Relaxed structures: FeCoPtNi

Biaxial strain was applied to FeCoPtNi in the (001) plane. Positive strain is tensile. Indices refer to the conventional cell of the ordered crystal (Pmmm). On the tetragonal axes of the simpler crystal in which Fe and Co aren't told apart, (001) is of the type {001}. The atoms and the rest of the lattice relaxed, so that the only stress is the imposed one.

FeCoPtNi (Pmmm), -0.75% biaxial strain in the (001) plane, spin-polarized, relaxed in PBE (Quantum ESPRESSO):
{"group": "Pmmm", "cell": {"a": 3.617, "b": 3.635, "c": 3.762}, "sites": [["Co", "1f", 0.5, 0.5, 0], ["Fe", "1a", 0, 0, 0], ["Ni", "1d", 0.5, 0, 0.5], ["Pt", "1g", 0, 0.5, 0.5]]}

FeCoPtNi (Pmmm), +0.75% biaxial strain in the (001) plane, spin-polarized, relaxed in PBE (Quantum ESPRESSO):
{"group": "Pmmm", "cell": {"a": 3.672, "b": 3.69, "c": 3.708}, "sites": [["Co", "1f", 0.5, 0.5, 0], ["Fe", "1a", 0, 0, 0], ["Ni", "1d", 0.5, 0, 0.5], ["Pt", "1g", 0, 0.5, 0.5]]}

FeCoPtNi (Pmmm), +1.5% biaxial strain in the (001) plane, spin-polarized, relaxed in PBE (Quantum ESPRESSO):
{"group": "Pmmm", "cell": {"a": 3.68, "b": 3.699, "c": 3.717}, "sites": [["Co", "1g", 0, 0.5, 0.5], ["Fe", "1a", 0, 0, 0], ["Ni", "1f", 0.5, 0.5, 0], ["Pt", "1d", 0.5, 0, 0.5]]}

FeCoPtNi (Pmmm), +1.5% biaxial strain in the (001) plane, other dimensions held, spin-polarized, relaxed in PBE (Quantum ESPRESSO):
{"group": "Pmmm", "cell": {"a": 3.699, "b": 3.717, "c": 3.736}, "sites": [["Co", "1f", 0.5, 0.5, 0], ["Fe", "1a", 0, 0, 0], ["Ni", "1d", 0.5, 0, 0.5], ["Pt", "1g", 0, 0.5, 0.5]]}
